Relaxed structures: Ga3AlP2As2

In Ga3AlP2As2, a fraction x of the Ga atoms was replaced by In. Every composition used one cell of 8 atoms with 3 of these sites, and the atoms and the lattice relaxed.

Ga3AlP2As2 (Pm), relaxed in PBE (VASP):
{"group": "Pm", "cell": {"a": 6.524, "b": 3.965, "c": 6.868, "beta": 90.02}, "sites": [["Al", "1a", 0.9918, 0, 0.1588], ["As", "1a", 0.3706, 0, 0.1634], ["As", "1b", 0.8727, 0.5, 0.3361], ["Ga", "1a", 0.5071, 0, 0.826], ["Ga", "1b", 0.0071, 0.5, 0.674], ["Ga", "1b", 0.4933, 0.5, 0.3413], ["P", "1a", 0.8765, 0, 0.8303], ["P", "1b", 0.3768, 0.5, 0.6702]]}

Ga3AlP2As2 (Pm), relaxed in rev-vdW-DF2 (CP2K):
{"group": "Pm", "cell": {"a": 6.531, "b": 3.963, "c": 6.865, "beta": 90.02}, "sites": [["Al", "1a", 0.9924, 0, 0.8418], ["As", "1a", 0.3701, 0, 0.8352], ["As", "1b", 0.8733, 0.5, 0.6654], ["Ga", "1a", 0.5063, 0, 0.1724], ["Ga", "1b", 0.0065, 0.5, 0.3276], ["Ga", "1b", 0.4946, 0.5, 0.6586], ["P", "1a", 0.8762, 0, 0.1697], ["P", "1b", 0.3766, 0.5, 0.3293]]}

InGa2AlP2As2 (Pm), relaxed in PBE (VASP):
{"group": "Pm", "cell": {"a": 6.636, "b": 4.03, "c": 7.036, "beta": 90.19}, "sites": [["Al", "1a", 0.9912, 0, 0.1556], ["As", "1a", 0.3611, 0, 0.1452], ["As", "1b", 0.8923, 0.5, 0.3381], ["Ga", "1a", 0.5063, 0, 0.8254], ["Ga", "1b", 0.0065, 0.5, 0.6796], ["In", "1b", 0.4948, 0.5, 0.3412], ["P", "1a", 0.8721, 0, 0.831], ["P", "1b", 0.3718, 0.5, 0.6838]]}

InGa2AlP2As2 (Pm), relaxed in rev-vdW-DF2 (CP2K):
{"group": "Pm", "cell": {"a": 6.643, "b": 4.028, "c": 7.038, "beta": 90.28}, "sites": [["Al", "1a", 0.9916, 0, 0.1546], ["As", "1a", 0.3607, 0, 0.1458], ["As", "1b", 0.8938, 0.5, 0.3369], ["Ga", "1a", 0.5049, 0, 0.8267], ["Ga", "1b", 0.0058, 0.5, 0.6802], ["In", "1b", 0.4968, 0.5, 0.3414], ["P", "1a", 0.8711, 0, 0.8308], ["P", "1b", 0.3714, 0.5, 0.6836]]}

In2GaAlP2As2 (Pm), relaxed in PBE (VASP):
{"group": "Pm", "cell": {"a": 6.775, "b": 4.11, "c": 7.152, "beta": 90.28}, "sites": [["Al", "1a", 0.991, 0, 0.1553], ["As", "1a", 0.3569, 0, 0.1474], ["As", "1b", 0.8868, 0.5, 0.3228], ["Ga", "1a", 0.5063, 0, 0.8313], ["In", "1b", 0.0074, 0.5, 0.6786], ["In", "1b", 0.4949, 0.5, 0.3365], ["P", "1a", 0.8621, 0, 0.8455], ["P", "1b", 0.3905, 0.5, 0.6825]]}

In2GaAlP2As2 (Pm), relaxed in rev-vdW-DF2 (CP2K):
{"group": "Pm", "cell": {"a": 6.782, "b": 4.106, "c": 7.152, "beta": 90.3}, "sites": [["Al", "1a", 0.9914, 0, 0.1571], ["As", "1a", 0.3565, 0, 0.1458], ["As", "1b", 0.8877, 0.5, 0.3243], ["Ga", "1a", 0.5052, 0, 0.8287], ["In", "1b", 0.0075, 0.5, 0.6806], ["In", "1b", 0.4961, 0.5, 0.3349], ["P", "1a", 0.8613, 0, 0.8478], ["P", "1b", 0.3903, 0.5, 0.6809]]}

In3AlP2As2 (Pm), relaxed in PBE (VASP):
{"group": "Pm", "cell": {"a": 6.909, "b": 4.204, "c": 7.265, "beta": 90.1}, "sites": [["Al", "1a", 0.9916, 0, 0.1587], ["As", "1a", 0.3512, 0, 0.1651], ["As", "1b", 0.8823, 0.5, 0.3198], ["In", "1a", 0.5065, 0, 0.8328], ["In", "1b", 0.0066, 0.5, 0.6731], ["In", "1b", 0.4955, 0.5, 0.3353], ["P", "1a", 0.8813, 0, 0.846], ["P", "1b", 0.3809, 0.5, 0.6693]]}

In3AlP2As2 (Pm), relaxed in rev-vdW-DF2 (CP2K):
{"group": "Pm", "cell": {"a": 6.92, "b": 4.2, "c": 7.259, "beta": 90.1}, "sites": [["Al", "1a", 0.9918, 0, 0.1587], ["As", "1a", 0.3503, 0, 0.1652], ["As", "1b", 0.8822, 0.5, 0.3193], ["In", "1a", 0.507, 0, 0.8331], ["In", "1b", 0.0067, 0.5, 0.6727], ["In", "1b", 0.4959, 0.5, 0.3352], ["P", "1a", 0.8814, 0, 0.8464], ["P", "1b", 0.3807, 0.5, 0.6694]]}
